Magnetic moments of Ni4Cd2Si7 (C2/m)

The starting structure is that of Ni4Au2Si7 (C2/m), with Au replaced by Cd.

VASP relaxed the atoms and the lattice in PBE, with PBE PAW potentials (Si, Ni_pv, Cd), a 520 eV cutoff, Gaussian smearing of 0.1 eV and 7×7×4 k-points along the computed cell's own vectors. The spins are collinear and spin–orbit coupling is left out, so no moment has an orbital part. An atom's moment is the part within a sphere round it, so the atoms' moments needn't add up to the cell's.

Computing times, on virtual CPUs of a shared Intel Xeon server
Method | k-points | Work | Runs | Total CPU time
PBE (VASP) | 7×7×4 | 1 cell of 13 atoms, relaxed | 6 | 9.9 h
A total includes any relaxation, mostly from another method's geometry, and further runs for band edges, spin states, other properties or references, whose cells and meshes can differ.

The PBE formation energy is against the pure elements, each relaxed by the same method, and has no fitted corrections. In a test on known compounds, such values lay typically 0.05 eV per atom from measured enthalpies, and over 0.18 in one case of ten. It doesn't show whether the crystal is stable against other compounds.

The crystal is monoclinic (C2/m). Its 13-atom cell in POSCAR format:
Ni4Cd2Si7
1.0
6.5266 -1.9179 -0.0625
6.5266 1.9179 -0.0625
-2.8533 0 7.691
Si Ni Cd
7 4 2
Direct
0.1678 0.1678 0.4315
0.8322 0.8322 0.5685
0.4949 0.4949 0.6698
0.5051 0.5051 0.3302
0.1431 0.1431 0.7386
0.8569 0.8569 0.2614
0.5 0.5 0
0.3466 0.3466 0.4128
0.6534 0.6534 0.5872
0.0071 0.0071 0.1687
0.9929 0.9929 0.8313
0.1931 0.1931 0.0942
0.8069 0.8069 0.9058

Spin moments in μB, in the same order of atoms:
PBE: 0.00 0.00 0.00 0.00 0.00 0.00 0.00 0.00 0.00 0.00 0.00 0.00 0.00

Net spin moment of the 13-atom cell: PBE gives 0.00 μB
Formation energy: PBE gives −0.242 eV/atom
Volume: PBE gives 14.76 Å³ per atom

In PBE the state given has no atom with a moment of 0.1 μB or more, and no gap or one of under 0.1 eV. Its spins started with sizes of 1.5 μB on Ni. The crystal was first relaxed from a start with parallel spins, and two other patterns of signs were then tried at that geometry. Both ended with much the same moments as the first. An order that wasn't tried may lie lower. The relaxation kept the symmetry of the atoms and their starting spins. Any distortions of under 0.02 Å were then averaged out.